La3NPSb (P21/m)

The starting structure is a calculated one from the Alexandria database (agm005037619).

Method
We optimised the atoms and lattice with plane-wave r2SCAN in our DFT code, keeping the symmetry. For comparison we relaxed it with PBEsol (our DFT code) and the machine-learned potential SevenNet-l3i5.

Computing times, on virtual CPUs of a shared Intel Xeon server
Method | k-points | One run
r2SCAN (our DFT code) | 3×6×3 | 2 min on 2 CPUs
r2SCAN (VASP) | 3×6×3 | not given
PBEsol (our DFT code) | 3×6×3 | 2.1 min on 1 CPU
r2SCAN+SOC (our DFT code) | 3×6×3 | 5.7 min on 2 CPUs
HSE06 (our DFT code) | 2×4×2 | 2.1 min on 2 CPUs
SevenNet-l3i5 | n/a | under 1 s on 1 CPU
One run is the wall time to compute the 12-atom cell from scratch, at fixed geometry with those k-points, plus any analysis of its bands, orbitals and charges, which differs between methods.

Spin-orbit coupling is left out of the properties listed below, though the crystal holds Sb. The formation energy's elemental references include orthorhombic P.

Structure
The crystal is monoclinic (P21/m). Its primitive cell in POSCAR format:
La3NPSb
1.0
9.0183 0 -0.0015
0 4.365 0
-2.1731 0 9.3965
N P Sb La
2 2 2 6
Direct
0.5881 0.75 0.1031
0.4119 0.25 0.8969
0.1563 0.75 0.6469
0.8437 0.25 0.3531
0.6913 0.75 0.7272
0.3087 0.25 0.2728
0.0699 0.75 0.3416
0.9301 0.25 0.6584
0.3359 0.75 0.9791
0.6641 0.25 0.0209
0.6042 0.75 0.3379
0.3958 0.25 0.6621

Properties
Property | r2SCAN | PBEsol | SevenNet-l3i5
Band gap (eV) | 0.07 | 0.00 | n/a
Formation energy (eV/atom) | −1.579 | −1.344 | −1.423
Volume per atom (Å³) | 30.82 | 29.23 | 30.81
Bulk modulus (GPa) | n/a | 39 | 52
Shear modulus (GPa) | n/a | 26 | 26
Debye temperature from elasticity (K) | n/a | 232 | 235
Highest TO phonon at Γ (cm⁻¹) | n/a | 514 | 514

The r2SCAN gap is so narrow that the bands may be crossed or inverted.

Stability
At 0 K, PBEsol finds no imaginary vibration at the zone centre.